Relaxed structures: Pb4SnSe2Te3

In Pb4SnSe2Te3, every Pb atom was replaced by Cd, Eu or Hg. Each began in the structure of Pb4SnSe2Te3, and the atoms and the lattice relaxed within its symmetry.

Cd4SnSe2Te3 (Imm2), unstable to distortion according to a learned potential, relaxed in PBEsol (VASP):
{"group": "Imm2", "cell": {"a": 4.199, "b": 5.897, "c": 20.87}, "sites": [["Cd", "2b", 0, 0.5, 0.0049], ["Cd", "2b", 0, 0.5, 0.1935], ["Cd", "2b", 0, 0.5, 0.3964], ["Cd", "2b", 0, 0.5, 0.798], ["Se", "2a", 0, 0, 0.2021], ["Se", "2a", 0, 0, 0.6023], ["Sn", "2b", 0, 0.5, 0.6074], ["Te", "2a", 0, 0, 0.0002], ["Te", "2a", 0, 0, 0.4003], ["Te", "2a", 0, 0, 0.7948]]}

Hg4SnSe2Te3 (Imm2), unstable to distortion according to a learned potential, relaxed in PBEsol (VASP):
{"group": "Imm2", "cell": {"a": 4.194, "b": 5.874, "c": 21.136}, "sites": [["Hg", "2b", 0, 0.5, 0.0043], ["Hg", "2b", 0, 0.5, 0.194], ["Hg", "2b", 0, 0.5, 0.3963], ["Hg", "2b", 0, 0.5, 0.7992], ["Se", "2a", 0, 0, 0.1979], ["Se", "2a", 0, 0, 0.6033], ["Sn", "2b", 0, 0.5, 0.6079], ["Te", "2a", 0, 0, 0.0035], ["Te", "2a", 0, 0, 0.4005], ["Te", "2a", 0, 0, 0.7932]]}

Cd4SnSe2Te3 (Imm2), held on the lattice of Pb4SnSe2Te3, relaxed in r2SCAN (VASP):
{"group": "Imm2", "cell": {"a": 4.486, "b": 6.398, "c": 22.514}, "sites": [["Cd", "2b", 0, 0.5, 0.1844], ["Cd", "2b", 0, 0.5, 0.387], ["Cd", "2b", 0, 0.5, 0.7789], ["Cd", "2b", 0, 0.5, 0.9877], ["Se", "2a", 0, 0, 0.2132], ["Se", "2a", 0, 0, 0.6166], ["Sn", "2b", 0, 0.5, 0.6036], ["Te", "2a", 0, 0, 0.0115], ["Te", "2a", 0, 0, 0.4108], ["Te", "2a", 0, 0, 0.8063]]}

Cd4SnSe2Te3 (Imm2), held on the lattice of Pb4SnSe2Te3, relaxed in PBEsol (VASP):
{"group": "Imm2", "cell": {"a": 4.426, "b": 6.309, "c": 22.217}, "sites": [["Cd", "2b", 0, 0.5, 0.1879], ["Cd", "2b", 0, 0.5, 0.3904], ["Cd", "2b", 0, 0.5, 0.7835], ["Cd", "2b", 0, 0.5, 0.9888], ["Se", "2a", 0, 0, 0.2096], ["Se", "2a", 0, 0, 0.6149], ["Sn", "2b", 0, 0.5, 0.6059], ["Te", "2a", 0, 0, 0.0091], ["Te", "2a", 0, 0, 0.406], ["Te", "2a", 0, 0, 0.8039]]}
